Relaxed structures: HgSe

In HgSe, every Hg atom was replaced by Zn or Cd. Each began in the structure of HgSe, and the atoms and the lattice relaxed within its symmetry.

HgSe (F-43m), relaxed in PBE+U (Quantum ESPRESSO):
{"group": "F-43m", "cell": {"a": 6.267}, "sites": [["Hg", "4a", 0, 0, 0], ["Se", "4d", 0.25, 0.25, 0.75]]}

HgSe (F-43m), relaxed in MS2 (GPAW):
{"group": "F-43m", "cell": {"a": 6.166}, "sites": [["Hg", "4a", 0, 0, 0], ["Se", "4d", 0.25, 0.25, 0.75]]}

ZnSe (F-43m), relaxed in PBE+U (Quantum ESPRESSO):
{"group": "F-43m", "cell": {"a": 5.743}, "sites": [["Se", "4d", 0.25, 0.25, 0.75], ["Zn", "4a", 0, 0, 0]]}

ZnSe (F-43m), relaxed in PBE (CP2K):
{"group": "F-43m", "cell": {"a": 5.754}, "sites": [["Se", "4d", 0.25, 0.25, 0.75], ["Zn", "4a", 0, 0, 0]]}

CdSe (F-43m), relaxed in PBE+U (Quantum ESPRESSO):
{"group": "F-43m", "cell": {"a": 6.202}, "sites": [["Cd", "4a", 0, 0, 0], ["Se", "4d", 0.25, 0.25, 0.75]]}

CdSe (F-43m), held on the lattice of HgSe, relaxed in r2SCAN (VASP):
{"group": "F-43m", "cell": {"a": 6.193}, "sites": [["Cd", "4a", 0, 0, 0], ["Se", "4d", 0.25, 0.25, 0.75]]}

CdSe (F-43m), held on the lattice of HgSe, relaxed in PBE+U (Quantum ESPRESSO):
{"group": "F-43m", "cell": {"a": 6.266}, "sites": [["Cd", "4a", 0, 0, 0], ["Se", "4d", 0.25, 0.25, 0.75]]}

CdSe (F-43m), held on the lattice of HgSe, relaxed in MS2 (GPAW):
{"group": "F-43m", "cell": {"a": 6.166}, "sites": [["Cd", "4a", 0, 0, 0], ["Se", "4d", 0.25, 0.25, 0.75]]}
